Computed properties of Ca2PBr (R3m)

This crystal was modelled from Cd2AsBr (R3m; itself made from CdTe by substitution) by replacing As by P, then replacing Cd by Ca.

How was it computed?
We optimised the atoms and lattice with plane-wave PBE in VASP, keeping the symmetry. We then ran the hybrid B3LYP (VASP) on the result. For comparison we relaxed it with the machine-learned potential PET-OMat-S and SCAN (VASP).

Computing times, on virtual CPUs of a shared server
Method | k-points | One run
PBE (VASP) | 7×7×7 | 88 s on 1 CPU
SCAN (VASP) | 7×7×7 | 5.1 min on 2 CPUs
B3LYP (VASP) | 4×4×4 | 4.6 min on 2 CPUs
PET-OMat-S | n/a | under 1 s on 1 CPU
One run is the wall time to compute the 4-atom cell from scratch, at fixed geometry with those k-points, plus any analysis of its bands, orbitals and charges, which differs between methods.

A machine-learned potential finds that this structure, once disturbed, distorts and gains at least 375 meV per atom. The formation energy's elemental references include the Br2 molecule and orthorhombic P.

What does the calculation predict?
Property | Method and value
Band gap (eV) | PBE gives 0.76, B3LYP gives 1.76, SCAN gives 1.05
Formation energy (eV/atom) | PBE gives −1.229, PET-OMat-S gives −1.250, SCAN gives −1.393
Volume per atom (Å³) | PBE gives 36.43, PET-OMat-S gives 36.46, SCAN gives 35.42
Bulk modulus (GPa) | PET-OMat-S gives 22
Harmonic-mean electron mass (m_e) | PBE gives 0.313
Highest TO phonon at Γ (cm⁻¹) | PBE gives 329, PET-OMat-S gives 333

In PBE the gap is indirect; the valence edge is mainly P p.

What is known of its stability?
At 0 K, PBE finds almost no stiffness against one strain, though PBE in the program GPAW finds no imaginary vibration at the zone centre.

Where are the atoms?
The crystal is trigonal (R3m). Its primitive cell in extended XYZ format, in Å:
4
Lattice="2.3667 4.0992 0 -2.3667 4.0992 0 0 -2.7328 7.5108" pbc="T T T"
P 0 5.466 4.649
Br 0 2.733 0.923
Ca 0 5.466 7.239
Ca 0 2.733 4.088